Relaxed structures: CaSrZr2O6

In CaSrZr2O6, every Zr atom was replaced by Ti, Sn or Hf. Each began in the structure of CaSrZr2O6, and the atoms and the lattice relaxed within its symmetry.

CaSrTi2O6 (Amm2), held on the lattice of CaSrZr2O6, relaxed in PBEsol (VASP):
{"group": "Amm2", "cell": {"a": 8.196, "b": 5.785, "c": 5.955}, "sites": [["Ca", "2b", 0.5, 0, 0.0886], ["O", "2a", 0, 0, 0.475], ["O", "2b", 0.5, 0, 0.468], ["O", "8f", 0.2541, 0.2492, 0.2084], ["Sr", "2a", 0, 0, 0.0476], ["Ti", "4c", 0.2525, 0, 0.5236]]}
